Computed properties of CsRbCa2P2 (P4mm)

The starting structure is a calculated one from the Open Quantum Materials Database.

VASP relaxed the cell in r2SCAN, with PBE PAW potentials (P, Ca_sv, Rb_sv, Cs_sv), a 450 eV cutoff, Gaussian smearing of 0.02 eV. A copy was also relaxed with the hybrid HSE06 (VASP).

Computing times, on virtual CPUs of a shared Intel Xeon server
Method | k-points | One run
r2SCAN (VASP) | 5×5×3 | not given
mBJ+SOC (VASP) | 5×5×3 | not given
TASK (GPAW) | 5×5×3 | 2.1 min on 2 CPUs
PBE0 (VASP) | 3×3×2 | not given
HSE06 (VASP) | 3×3×2 | not given
One run is the wall time to compute the 6-atom cell from scratch, at fixed geometry with those k-points, plus any analysis of its bands, orbitals and charges, which differs between methods. Semilocal runs correct the energies, forces and stresses of PBE0 (VASP) and HSE06 (VASP) for a coarse k-mesh, and a single run's time leaves them out.

The formation energy's elemental references include orthorhombic P. A mobility here is the drift mobility that phonons alone allow, with no impurities, defects or alloy disorder; a Hall mobility can be 0.6 to 2 times that. It is from the Boltzmann equation at the r2SCAN geometry, with bands fitted to a separate HSE06 run and spin–orbit coupling added. The phonons and couplings are PBEsol's, as the program for them takes no meta-GGA. The phonons are adjusted to match the speeds of sound and zone-centre vibrations of r2SCAN (VASP), and PBEsol's permittivity is lowered by a rule tuned to measured ones. In tests with r2SCAN the mobility was 0.7 to 1.2 times the highest measured one for the purest crystals (Si, Ge, GaAs and InP). Across 33 crystals this ratio was typically 1.3, as it was with PBEsol, and between 0.8 and 5 in four cases out of five. A change of under about 10% can be numerical. The HSE06 k-mesh is coarse, which can put its gap about 0.05 eV off.

Tetragonal, P4mm (No. 99), with a = 5.072 Å, c = 7.947 Å
P 1a (0, 0, 0.448), 1b (1/2, 1/2, 0.801)
Ca 2c (0, 1/2, 0.624)
Rb 1b (1/2, 1/2, 0.251)
Cs 1a (0, 0, 0.000)

At 0 K, r2SCAN finds no imaginary vibration at the zone centre.

Band gap (eV): r2SCAN gives 1.99, HSE06 gives 2.24
Formation energy (eV/atom): r2SCAN gives −0.966, HSE06 gives −0.852
Volume per atom (Å³): r2SCAN gives 34.07, HSE06 gives 34.09
Electron mobility at 300 K (mean over directions), in cm²/(V s): r2SCAN gives 102

In r2SCAN the gap is indirect; the valence edge is mainly P p. TASK in the program GPAW disagrees on the band gap, giving 3.27 eV. PBE0 typically makes a semiconductor's gap 0.5 eV too wide. The hybrid PBE0 in the program VASP disagrees on the band gap, giving 2.91 eV.